Relaxed structures: Na2Ti2Sb2O

Biaxial strain was applied to Na2Ti2Sb2O in the (001) plane. Positive strain is tensile. The atoms and the rest of the lattice relaxed, so that the only stress is the imposed one.

Na2Ti2Sb2O (I4/mmm), -2.4% biaxial strain in the (001) plane, spin-polarized, relaxed in PBE (Quantum ESPRESSO):
{"group": "I4/mmm", "cell": {"a": 4.048, "c": 17.334}, "sites": [["Na", "4e", 0, 0, 0.313], ["O", "2b", 0, 0, 0.5], ["Sb", "4e", 0, 0, 0.1195], ["Ti", "4c", 0, 0.5, 0]]}

Na2Ti2Sb2O (I4/mmm), -1.2% biaxial strain in the (001) plane, spin-polarized, relaxed in PBE (Quantum ESPRESSO):
{"group": "I4/mmm", "cell": {"a": 4.098, "c": 17.087}, "sites": [["Na", "4e", 0, 0, 0.3148], ["O", "2b", 0, 0, 0.5], ["Sb", "4e", 0, 0, 0.12], ["Ti", "4c", 0, 0.5, 0]]}

Na2Ti2Sb2O (I4/mmm), +1.2% biaxial strain in the (001) plane, spin-polarized, relaxed in PBE (Quantum ESPRESSO):
{"group": "I4/mmm", "cell": {"a": 4.198, "c": 16.663}, "sites": [["Na", "4e", 0, 0, 0.3184], ["O", "2b", 0, 0, 0.5], ["Sb", "4e", 0, 0, 0.1208], ["Ti", "4c", 0, 0.5, 0]]}

Na2Ti2Sb2O (I4/mmm), +2.4% biaxial strain in the (001) plane, spin-polarized, relaxed in PBE (Quantum ESPRESSO):
{"group": "I4/mmm", "cell": {"a": 4.247, "c": 16.478}, "sites": [["Na", "4e", 0, 0, 0.3201], ["O", "2b", 0, 0, 0.5], ["Sb", "4e", 0, 0, 0.121], ["Ti", "4c", 0, 0.5, 0]]}

Na2Ti2Sb2O (I4/mmm), +2.4% biaxial strain in the (001) plane, other dimensions held, spin-polarized, relaxed in PBE (Quantum ESPRESSO):
{"group": "I4/mmm", "cell": {"a": 4.247, "c": 16.866}, "sites": [["Na", "4e", 0, 0, 0.32], ["O", "2b", 0, 0, 0.5], ["Sb", "4e", 0, 0, 0.119], ["Ti", "4c", 0, 0.5, 0]]}
